Computed properties of In4B3As7 (R3m)

This crystal was built from In4Ga3As7 (R3m; itself made from InAs by substitution) by replacing Ga by B.

r2SCAN: meta-GGA DFT (our DFT code), gave the structure
PBEsol: plane-wave DFT (our DFT code), relaxed for itself
PET-MAD-S 1.6: machine-learned potential, relaxed for itself

Computing times, on virtual CPUs of a shared AMD EPYC server
Method | k-points | One run
r2SCAN (our DFT code) | 9×9×9 | 2.8 min on 4 CPUs
r2SCAN (VASP) | 9×9×9 | not given
PBEsol (our DFT code) | 9×9×9 | 4.5 min on 2 CPUs
r2SCAN+SOC (our DFT code) | 9×9×9 | 3.5 min on 8 CPUs
HISS (our DFT code) | 5×5×5 | 2.4 min on 8 CPUs
HSE06 (our DFT code) | 5×5×5 | 1.8 min on 8 CPUs
PET-MAD-S 1.6 | n/a | under 1 s on 1 CPU
One run is the wall time to compute the 14-atom cell from scratch, at fixed geometry with those k-points, plus any analysis of its bands, orbitals and charges, which differs between methods.

The density of states is a broadened average over interpolated bands, and can be 20% or more from the value at the Fermi level itself.

Property | Method and value
Formation energy (eV/atom) | r2SCAN gives 0.105, PBEsol gives 0.230, PET-MAD-S 1.6 gives 0.092
Volume per atom (Å³) | r2SCAN gives 21.95, PBEsol gives 21.56, PET-MAD-S 1.6 gives 21.72
Bulk modulus (GPa) | PET-MAD-S 1.6 gives 72
Density of states within 0.4 eV of E_F (states/eV per atom) | r2SCAN gives 0.06, PBEsol gives 0.12

It has no band gap in r2SCAN, and the states at the Fermi level are mainly As p.

At 0 K, PET-MAD-S 1.6 finds no imaginary vibration in a supercell of 56 atoms. In r2SCAN it is unstable against its elements.

The crystal is trigonal (R3m). Its primitive cell in extended XYZ format, in Å:
14
Lattice="3.9208 0 0 -1.9604 -3.3955 0 0 2.2637 -23.0781" pbc="T T T"
B 1.96 -1.132 -0.585
B 1.96 -1.132 -10.788
B 1.96 -1.132 -20.971
As 1.96 -1.132 -23.029
As 1.96 -1.132 -2.638
As 0 -2.264 -6.368
As 0 0 -10.156
As 1.96 -1.132 -12.836
As 1.96 1.132 -16.567
As 0 0 -20.353
In 0 -2.264 -3.786
In 0 0 -7.528
In 1.96 1.132 -13.987
In 0 0 -17.725